Relaxed structures: Ni3Si

In Ni3Si, one Si atom in 8 was replaced by Ti or Ir. All runs used one cell of 32 atoms, in which the atoms and the lattice relaxed.

Ti substituting for Si in Ni3Si (Pm-3m), 1 in 8, relaxed in r2SCAN:
{"group": "Pm-3m", "cell": {"a": 6.956}, "sites": [["Ni", "12i", 0, 0.2535, 0.2535], ["Ni", "12j", 0.2514, 0.2514, 0.5], ["Si", "1b", 0.5, 0.5, 0.5], ["Si", "3c", 0, 0.5, 0.5], ["Si", "3d", 0, 0, 0.5], ["Ti", "1a", 0, 0, 0]]}

Ti substituting for Si in Ni3Si (Pm-3m), 1 in 8, relaxed in PBEsol:
{"group": "Pm-3m", "cell": {"a": 6.947}, "sites": [["Ni", "12i", 0, 0.2531, 0.2531], ["Ni", "12j", 0.2513, 0.2513, 0.5], ["Si", "1b", 0.5, 0.5, 0.5], ["Si", "3c", 0, 0.5, 0.5], ["Si", "3d", 0, 0, 0.5], ["Ti", "1a", 0, 0, 0]]}

Ti substituting for Si in Ni3Si (Pm-3m), 1 in 8, relaxed in HSE06:
{"group": "Pm-3m", "cell": {"a": 6.949}, "sites": [["Ni", "12i", 0, 0.2536, 0.2536], ["Ni", "12j", 0.2513, 0.2513, 0.5], ["Si", "1b", 0.5, 0.5, 0.5], ["Si", "3c", 0, 0.5, 0.5], ["Si", "3d", 0, 0, 0.5], ["Ti", "1a", 0, 0, 0]]}

Ir substituting for Si in Ni3Si (Pm-3m), 1 in 8, relaxed in r2SCAN:
{"group": "Pm-3m", "cell": {"a": 6.965}, "sites": [["Ir", "1a", 0, 0, 0], ["Ni", "12i", 0, 0.2539, 0.2539], ["Ni", "12j", 0.2512, 0.2512, 0.5], ["Si", "1b", 0.5, 0.5, 0.5], ["Si", "3c", 0, 0.5, 0.5], ["Si", "3d", 0, 0, 0.5]]}

Ir substituting for Si in Ni3Si (Pm-3m), 1 in 8, relaxed in PBEsol:
{"group": "Pm-3m", "cell": {"a": 6.956}, "sites": [["Ir", "1a", 0, 0, 0], ["Ni", "12i", 0, 0.2535, 0.2535], ["Ni", "12j", 0.2511, 0.2511, 0.5], ["Si", "1b", 0.5, 0.5, 0.5], ["Si", "3c", 0, 0.5, 0.5], ["Si", "3d", 0, 0, 0.5]]}

Ir substituting for Si in Ni3Si (Pm-3m), 1 in 8, relaxed in r2SCAN+SOC:
{"group": "Pm-3m", "cell": {"a": 6.966}, "sites": [["Ir", "1a", 0, 0, 0], ["Ni", "12i", 0, 0.254, 0.254], ["Ni", "12j", 0.2512, 0.2512, 0.5], ["Si", "1b", 0.5, 0.5, 0.5], ["Si", "3c", 0, 0.5, 0.5], ["Si", "3d", 0, 0, 0.5]]}

Ir substituting for Si in Ni3Si (Pm-3m), 1 in 8, relaxed in HSE06:
{"group": "Pm-3m", "cell": {"a": 6.959}, "sites": [["Ir", "1a", 0, 0, 0], ["Ni", "12i", 0, 0.2544, 0.2544], ["Ni", "12j", 0.2515, 0.2515, 0.5], ["Si", "1b", 0.5, 0.5, 0.5], ["Si", "3c", 0, 0.5, 0.5], ["Si", "3d", 0, 0, 0.5]]}
